Relaxed structures: Cs3NaTe4

Films of Cs3NaTe4 were cut with (010) or (100) faces. Each has the bulk's composition, and bare surfaces. Indices refer to the conventional cell of the ordered crystal (Immm). The in-plane lattice was held at the bulk's, and all atoms relaxed.

Cs3NaTe4 (Immm), relaxed in r2SCAN+D3(BJ):
{"group": "Immm", "cell": {"a": 5.753, "b": 6.571, "c": 20.511}, "sites": [["Cs", "2a", 0, 0, 0], ["Cs", "4j", 0, 0.5, 0.2041], ["Na", "2c", 0, 0, 0.5], ["Te", "8l", 0, 0.2886, 0.3803]]}

The (010) surface of Cs3NaTe4 (Immm), 9.7 Å film, relaxed in r2SCAN:
24
Lattice="20.6107 0 0 0 5.8488 0 0 0 22.229" pbc="T T F"
Te 7.849 0 6.492
Te 12.762 0 6.492
Cs 10.305 2.924 7.409
Cs 4.398 0 7.763
Cs 16.212 0 7.763
Na 0 2.924 8.259
Te 7.842 0 9.238
Te 12.769 0 9.238
Te 2.572 2.924 9.617
Te 18.039 2.924 9.617
Cs 0 0 11.115
Na 10.305 0 11.115
Cs 6.222 2.924 11.115
Cs 14.389 2.924 11.115
Te 2.572 2.924 12.612
Te 18.039 2.924 12.612
Te 7.842 0 12.991
Te 12.769 0 12.991
Na 0 2.924 13.97
Cs 4.398 0 14.466
Cs 16.212 0 14.466
Cs 10.305 2.924 14.82
Te 7.849 0 15.737
Te 12.762 0 15.737

The (010) surface of Cs3NaTe4 (Immm), 9.7 Å film, relaxed in PBEsol:
24
Lattice="20.389 0 0 0 5.7353 0 0 0 22.229" pbc="T T F"
Te 7.771 0 6.61
Te 12.618 0 6.61
Cs 10.194 2.868 7.537
Cs 4.344 0 7.839
Cs 16.045 0 7.839
Na 0 2.868 8.228
Te 7.725 0 9.344
Te 12.664 0 9.344
Te 2.541 2.868 9.628
Te 17.848 2.868 9.628
Cs 0 0 11.115
Na 10.194 0 11.115
Cs 6.083 2.868 11.115
Cs 14.306 2.868 11.115
Te 2.541 2.868 12.601
Te 17.848 2.868 12.601
Te 7.725 0 12.885
Te 12.664 0 12.885
Na 0 2.868 14.001
Cs 4.344 0 14.39
Cs 16.045 0 14.39
Cs 10.194 2.868 14.692
Te 7.771 0 15.619
Te 12.618 0 15.619

The (010) surface of Cs3NaTe4 (Immm), 9.7 Å film, relaxed in r2SCAN+D3(BJ):
24
Lattice="20.5126 0 0 0 5.7533 0 0 0 22.229" pbc="T T F"
Te 7.81 0 6.501
Te 12.702 0 6.501
Cs 10.256 2.877 7.466
Cs 4.366 0 7.752
Cs 16.146 0 7.752
Na 0 2.877 8.236
Te 7.805 0 9.244
Te 12.708 0 9.244
Te 2.552 2.877 9.62
Te 17.961 2.877 9.62
Cs 0 0 11.115
Na 10.256 0 11.115
Cs 6.157 2.877 11.115
Cs 14.355 2.877 11.115
Te 2.552 2.877 12.609
Te 17.961 2.877 12.609
Te 7.805 0 12.985
Te 12.708 0 12.985
Na 0 2.877 13.993
Cs 4.366 0 14.477
Cs 16.146 0 14.477
Cs 10.256 2.877 14.763
Te 7.81 0 15.728
Te 12.702 0 15.728

The (100) surface of Cs3NaTe4 (Immm), 8.6 Å film, relaxed in r2SCAN:
24
Lattice="20.6107 0 0 0 6.6226 0 0 0 18.7353" pbc="T T F"
Na 0 3.311 5.868
Cs 5.847 0 6.475
Cs 14.764 0 6.475
Te 2.456 1.383 6.464
Te 18.154 1.383 6.464
Te 2.456 5.239 6.464
Te 18.154 5.239 6.464
Cs 10.305 3.311 7.114
Cs 0 0 9.368
Na 10.305 0 9.368
Te 7.754 1.688 9.368
Te 12.857 1.688 9.368
Cs 4.062 3.311 9.368
Cs 16.549 3.311 9.368
Te 7.754 4.935 9.368
Te 12.857 4.935 9.368
Cs 10.305 3.311 11.622
Cs 5.847 0 12.261
Cs 14.764 0 12.261
Te 2.456 1.383 12.271
Te 18.154 1.383 12.271
Te 2.456 5.239 12.271
Te 18.154 5.239 12.271
Na 0 3.311 12.868

The (100) surface of Cs3NaTe4 (Immm), 8.6 Å film, relaxed in PBEsol:
24
Lattice="20.389 0 0 0 6.4534 0 0 0 18.7353" pbc="T T F"
Na 0 3.227 5.857
Cs 5.773 0 6.525
Cs 14.616 0 6.525
Te 2.45 1.382 6.518
Te 17.939 1.382 6.518
Te 2.45 5.071 6.518
Te 17.939 5.071 6.518
Cs 10.194 3.227 7.18
Cs 0 0 9.368
Na 10.194 0 9.368
Te 7.651 1.642 9.368
Te 12.738 1.642 9.368
Cs 4.03 3.227 9.368
Cs 16.359 3.227 9.368
Te 7.651 4.811 9.368
Te 12.738 4.811 9.368
Cs 10.194 3.227 11.555
Cs 5.773 0 12.21
Cs 14.616 0 12.21
Te 2.45 1.382 12.217
Te 17.939 1.382 12.217
Te 2.45 5.071 12.217
Te 17.939 5.071 12.217
Na 0 3.227 12.878

The (100) surface of Cs3NaTe4 (Immm), 8.6 Å film, relaxed in r2SCAN+D3(BJ):
24
Lattice="20.5126 0 0 0 6.5707 0 0 0 18.7353" pbc="T T F"
Na 0 3.285 5.875
Cs 5.827 0 6.471
Cs 14.686 0 6.471
Te 2.444 1.382 6.485
Te 18.068 1.382 6.485
Te 2.444 5.189 6.485
Te 18.068 5.189 6.485
Cs 10.256 3.285 7.109
Cs 0 0 9.368
Na 10.256 0 9.368
Te 7.712 1.673 9.368
Te 12.8 1.673 9.368
Cs 4.055 3.285 9.368
Cs 16.457 3.285 9.368
Te 7.712 4.897 9.368
Te 12.8 4.897 9.368
Cs 10.256 3.285 11.626
Te 2.444 1.382 12.25
Te 18.068 1.382 12.25
Te 2.444 5.189 12.25
Te 18.068 5.189 12.25
Cs 5.827 0 12.264
Cs 14.686 0 12.264
Na 0 3.285 12.86
